IrRhSn4 (P4/mmm)

This crystal was modelled from IrPtSn4 (P4/mmm) by replacing Pt by Rh.

How was it computed?
r2SCAN: meta-GGA DFT (our DFT code), gave the structure
PBEsol: plane-wave DFT (our DFT code), relaxed for itself

Computing times, on virtual CPUs of a shared AMD EPYC server
Method | k-points | One run
r2SCAN (our DFT code) | 8×8×6 | 44 s on 1 CPU
PBEsol (our DFT code) | 8×8×6 | 25 s on 1 CPU
SCAN (VASP) | 8×8×6 | not given
MS-B86bl (VASP) | 8×8×6 | not given
HSE06 (our DFT code) | 7×7×5 | 46 s on 4 CPUs
HSEsol+SOC (our DFT code) | 7×7×5 | 1.8 min on 16 CPUs
One run is the wall time to compute the 6-atom cell from scratch, at fixed geometry with those k-points, plus any analysis of its bands, orbitals and charges, which differs between methods.

The plasma energy is the unscreened one, from the bands' slopes on the Fermi surface, which was sampled on a fine grid of its own, and not on the k-mesh. It is not the plasmon's energy, which is shifted by transitions between bands. Among metals that have been measured, Drude fits to optical data mostly come within 10% of such values for simple and noble metals. They are up to about 40% lower for transition metals and their compounds, and lower still for strongly correlated ones. The mean over directions is a root mean square. Spin-orbit coupling can matter with Ir: in tests on metals with 5d elements, it lowered the plasma energy by 5% typically and 17% at most. The resistivity is only the part that phonons cause in a perfect, ordered crystal, by the Boltzmann equation with harmonic phonons and no thermal expansion. In tests, half of 74 compounds measured 1.1 to 2 times r2SCAN's value, or 1.2 to 2.1 times PBEsol's, in part from their defects. A quarter measured more, carbides often several times as much, and a few about a third less than was computed. Spin-orbit coupling is left out, and can matter with Ir: in tests with Ta, W, Re, Ir and Pt, leaving it out put the resistivity 4 to 36% low. The mean over directions is the inverse of the mean conductivity, and is near a polycrystal's value.

Where are the atoms?
The crystal is tetragonal (P4/mmm). Its primitive cell in extended XYZ format, in Å:
6
Lattice="4.491 0 0 0 4.491 0 0 0 6.365" pbc="T T T"
Sn 0 2.245 1.595
Sn 0 2.245 4.77
Sn 2.245 0 1.595
Sn 2.245 0 4.77
Ir 0 0 0
Rh 2.245 2.245 3.183

What does the calculation predict?
Method | Formation energy (eV/atom) | Volume per atom (Å³) | Resistivity from phonons at 300 K (mean over directions), in μΩ cm | Drude plasma energy (mean over directions), in eV
r2SCAN | −0.352 | 21.40 | 16.2 | 5.55
PBEsol | −0.378 | 21.16 | 16.5 | 5.50

It has no band gap in r2SCAN. It has none in HSE06 or HSEsol+SOC either. Local-orbital PBEsol in the program CP2K disagrees on the formation energy, giving −0.206 eV/atom.

What is known of its stability?
At 0 K, r2SCAN finds no imaginary vibration in a supercell of 108 atoms.